Relaxed structures: HfSSe

Biaxial strain was applied to HfSSe in the (001) plane. Positive strain is tensile. Indices refer to the conventional cell of the ordered crystal (Pm). On the hexagonal axes of the simpler crystal in which S and Se aren't told apart, (001) is of the type {0001}. The atoms and the rest of the lattice relaxed, so that the only stress is the imposed one.

HfSSe (Pm), -0.5% biaxial strain in the (001) plane, relaxed in PBE+D3(BJ) (VASP):
{"group": "Pm", "cell": {"a": 6.293, "b": 3.641, "c": 11.908, "beta": 90.14}, "sites": [["Hf", "1a", 0.5025, 0, 0.9955], ["Hf", "1a", 0.5025, 0, 0.5069], ["Hf", "1b", 0.9975, 0.5, 0.9937], ["Hf", "1b", 0.9976, 0.5, 0.504], ["S", "1a", 0.833, 0, 0.874], ["S", "1b", 0.3327, 0.5, 0.8759], ["S", "1b", 0.6673, 0.5, 0.1164], ["S", "1b", 0.6677, 0.5, 0.6252], ["Se", "1a", 0.1665, 0, 0.6399], ["Se", "1a", 0.1669, 0, 0.1313], ["Se", "1a", 0.8324, 0, 0.3676], ["Se", "1b", 0.3335, 0.5, 0.3696]]}

HfSSe (Pm), -1% biaxial strain in the (001) plane, relaxed in PBE+D3(BJ) (VASP):
{"group": "Pm", "cell": {"a": 6.262, "b": 3.622, "c": 11.93, "beta": 90.14}, "sites": [["Hf", "1a", 0.5024, 0, 0.9955], ["Hf", "1a", 0.5024, 0, 0.5069], ["Hf", "1b", 0.9975, 0.5, 0.9937], ["Hf", "1b", 0.9977, 0.5, 0.504], ["S", "1a", 0.8329, 0, 0.8736], ["S", "1b", 0.3327, 0.5, 0.8754], ["S", "1b", 0.6673, 0.5, 0.1169], ["S", "1b", 0.6677, 0.5, 0.6257], ["Se", "1a", 0.1666, 0, 0.6403], ["Se", "1a", 0.1668, 0, 0.1317], ["Se", "1a", 0.8324, 0, 0.3673], ["Se", "1b", 0.3335, 0.5, 0.3692]]}

HfSSe (Pm), -1.5% biaxial strain in the (001) plane, relaxed in PBE+D3(BJ) (VASP):
{"group": "Pm", "cell": {"a": 6.23, "b": 3.604, "c": 11.951, "beta": 90.13}, "sites": [["Hf", "1a", 0.5023, 0, 0.9956], ["Hf", "1a", 0.5023, 0, 0.5068], ["Hf", "1b", 0.9976, 0.5, 0.9937], ["Hf", "1b", 0.9977, 0.5, 0.504], ["S", "1a", 0.833, 0, 0.8731], ["S", "1b", 0.3329, 0.5, 0.8748], ["S", "1b", 0.6673, 0.5, 0.1173], ["S", "1b", 0.6676, 0.5, 0.6261], ["Se", "1a", 0.1665, 0, 0.6408], ["Se", "1a", 0.1668, 0, 0.1321], ["Se", "1a", 0.8325, 0, 0.3669], ["Se", "1b", 0.3335, 0.5, 0.3687]]}

HfSSe (Pm), -1.5% biaxial strain in the (001) plane, other dimensions held, relaxed in PBE+D3(BJ) (VASP):
{"group": "Pm", "cell": {"a": 6.23, "b": 3.604, "c": 11.885, "beta": 90.15}, "sites": [["Hf", "1a", 0.5023, 0, 0.9956], ["Hf", "1a", 0.5024, 0, 0.5069], ["Hf", "1b", 0.9976, 0.5, 0.9936], ["Hf", "1b", 0.9977, 0.5, 0.504], ["S", "1a", 0.8328, 0, 0.8725], ["S", "1b", 0.3329, 0.5, 0.8743], ["S", "1b", 0.6674, 0.5, 0.118], ["S", "1b", 0.6677, 0.5, 0.6268], ["Se", "1a", 0.1665, 0, 0.6414], ["Se", "1a", 0.1668, 0, 0.1326], ["Se", "1a", 0.8323, 0, 0.3662], ["Se", "1b", 0.3336, 0.5, 0.3681]]}
